Crystal record: RbCdSb (P63/mmc)

This crystal was built from CsCdSb (P63/mmc) by replacing Cs by Rb.

How was it computed?
Structure relaxed by HSE06 in the program VASP. Relaxed separately: r2SCAN (VASP) and the machine-learned potential MACE-MPA-0+D3(BJ).

Computing times, on virtual CPUs of a shared Intel Xeon server
Method | k-points | One run
HSE06 (VASP) | 5×5×2 | not given
r2SCAN (VASP) | 7×7×2 | not given
MGGAC (VASP) | 7×7×2 | not given
SCAN (GPAW) | 7×7×2 | 4.3 min on 2 CPUs
LC-ωPBE (VASP) | 4×4×1 | not given
MACE-MPA-0+D3(BJ) | n/a | under 1 s on 1 CPU
One run is the wall time to compute the 6-atom cell from scratch, at fixed geometry with those k-points, plus any analysis of its bands, orbitals and charges, which differs between methods. Semilocal runs correct the energies, forces and stresses of HSE06 (VASP) for a coarse k-mesh, and a single run's time leaves them out.

Spin-orbit coupling is left out of the properties listed below, though the crystal holds Sb.

What does the calculation predict?
Property | Method and value
Band gap (eV) | HSE06 gives 0.65, r2SCAN gives 0.43
Formation energy (eV/atom) | HSE06 gives −0.464, r2SCAN gives −0.518, MACE-MPA-0+D3(BJ) gives −0.337
Volume per atom (Å³) | HSE06 gives 37.98, r2SCAN gives 37.46, MACE-MPA-0+D3(BJ) gives 35.86
Bulk modulus (GPa) | MACE-MPA-0+D3(BJ) gives 25

In HSE06 the gap is direct; the valence edge is mainly Sb p; the conduction edge is mainly Sb s and Cd s. LC-ωPBE typically makes a semiconductor's gap 4.5 eV too wide. The hybrid LC-ωPBE in the program VASP disagrees on the band gap, giving 4.97 eV. MGGAC in the program VASP disagrees on the band gap, giving 1.14 eV.

What has been measured?
A sample of this composition has been made, with a cell that fits P4/nmm (Owens-Baird et al., 2020).

What is known of its stability?
At 0 K, PBEsol in the program Quantum ESPRESSO finds no imaginary vibration at the zone centre, though local-orbital PBEsol+D3(BJ) in the program SIESTA finds a vibration that is very soft or unstable.

Where are the atoms?
The crystal is hexagonal (P63/mmc). Its primitive cell in POSCAR format:
RbCdSb
1.0
4.8536 0 0
-2.4268 4.2033 0
0 0 11.1695
Cd Sb Rb
2 2 2
Direct
0.3333 0.6667 0.25
0.6667 0.3333 0.75
0.3333 0.6667 0.75
0.6667 0.3333 0.25
0 0 0
0 0 0.5